Relaxed structures: CaCr2O6

In CaCr2O6, one Ca atom in 4 was replaced by Sc or Y. All runs used one cell of 36 atoms, in which the atoms and the lattice relaxed.

CaCr2O6 (C2/m), spin-polarized, relaxed in PBEsol (VASP):
{"group": "C2/m", "cell": {"a": 10.55, "b": 3.684, "c": 6.795, "beta": 103.83}, "sites": [["Ca", "2a", 0, 0, 0], ["Cr", "4i", 0.2419, 0, 0.6677], ["O", "4i", 0.1045, 0, 0.7299], ["O", "4i", 0.1261, 0.5, 0.1351], ["O", "4i", 0.2395, 0, 0.3908]]}

Sc substituting for Ca in CaCr2O6 (C2/m), 1 in 4, spin-polarized, relaxed in r2SCAN (VASP):
{"group": "C2/m", "cell": {"a": 13.456, "b": 7.384, "c": 10.286, "beta": 104.26}, "sites": [["Ca", "2b", 0, 0.5, 0], ["Ca", "4h", 0, 0.2477, 0.5], ["Cr", "4i", 0.1664, 0.5, 0.7637], ["Cr", "4i", 0.1671, 0, 0.7733], ["Cr", "8j", 0.1669, 0.2503, 0.2563], ["O", "4i", 0.0616, 0.5, 0.6344], ["O", "4i", 0.0674, 0, 0.6333], ["O", "4i", 0.1284, 0, 0.9137], ["O", "4i", 0.1442, 0.5, 0.9114], ["O", "4i", 0.1885, 0.5, 0.2125], ["O", "4i", 0.1985, 0, 0.2547], ["O", "8j", 0.0607, 0.2262, 0.1229], ["O", "8j", 0.1403, 0.2728, 0.4005], ["O", "8j", 0.1948, 0.2486, 0.7476], ["Sc", "2a", 0, 0, 0]]}

Sc substituting for Ca in CaCr2O6 (C2/m), 1 in 4, spin-polarized, relaxed in PBEsol (VASP):
{"group": "C2/m", "cell": {"a": 13.482, "b": 7.314, "c": 10.369, "beta": 103.43}, "sites": [["Ca", "2b", 0, 0.5, 0], ["Ca", "4h", 0, 0.2483, 0.5], ["Cr", "4i", 0.1655, 0.5, 0.7597], ["Cr", "4i", 0.1659, 0, 0.7684], ["Cr", "8j", 0.1656, 0.25, 0.2518], ["O", "4i", 0.0654, 0.5, 0.6292], ["O", "4i", 0.0713, 0, 0.6283], ["O", "4i", 0.1224, 0, 0.9033], ["O", "4i", 0.1375, 0.5, 0.9023], ["O", "4i", 0.1901, 0.5, 0.211], ["O", "4i", 0.1984, 0, 0.2529], ["O", "8j", 0.0639, 0.2256, 0.1179], ["O", "8j", 0.1336, 0.2725, 0.3908], ["O", "8j", 0.1958, 0.2485, 0.747], ["Sc", "2a", 0, 0, 0]]}

Y substituting for Ca in CaCr2O6 (C2/m), 1 in 4, spin-polarized, relaxed in r2SCAN (VASP):
{"group": "C2/m", "cell": {"a": 13.527, "b": 7.448, "c": 10.388, "beta": 104.47}, "sites": [["Ca", "2b", 0, 0.5, 0], ["Ca", "4h", 0, 0.2495, 0.5], ["Cr", "4i", 0.1674, 0, 0.7646], ["Cr", "4i", 0.1679, 0.5, 0.7646], ["Cr", "8j", 0.1677, 0.2505, 0.2604], ["O", "4i", 0.0642, 0.5, 0.6331], ["O", "4i", 0.0658, 0, 0.6291], ["O", "4i", 0.1341, 0, 0.9078], ["O", "4i", 0.1426, 0.5, 0.9086], ["O", "4i", 0.192, 0.5, 0.2314], ["O", "4i", 0.1936, 0, 0.2398], ["O", "8j", 0.0614, 0.2433, 0.1282], ["O", "8j", 0.1425, 0.2556, 0.4042], ["O", "8j", 0.1951, 0.2509, 0.7435], ["Y", "2a", 0, 0, 0]]}

Y substituting for Ca in CaCr2O6 (C2/m), 1 in 4, spin-polarized, relaxed in PBEsol (VASP):
{"group": "C2/m", "cell": {"a": 13.541, "b": 7.381, "c": 10.498, "beta": 103.58}, "sites": [["Ca", "2b", 0, 0.5, 0], ["Ca", "4h", 0, 0.2501, 0.5], ["Cr", "4i", 0.1661, 0.5, 0.7589], ["Cr", "4i", 0.1663, 0, 0.7598], ["Cr", "8j", 0.1666, 0.2501, 0.2559], ["O", "4i", 0.0672, 0.5, 0.6273], ["O", "4i", 0.0706, 0, 0.6237], ["O", "4i", 0.1278, 0, 0.8967], ["O", "4i", 0.1354, 0.5, 0.8979], ["O", "4i", 0.1933, 0.5, 0.229], ["O", "4i", 0.1955, 0, 0.2422], ["O", "8j", 0.0654, 0.2419, 0.1224], ["O", "8j", 0.1351, 0.2578, 0.3939], ["O", "8j", 0.1956, 0.2501, 0.7427], ["Y", "2a", 0, 0, 0]]}
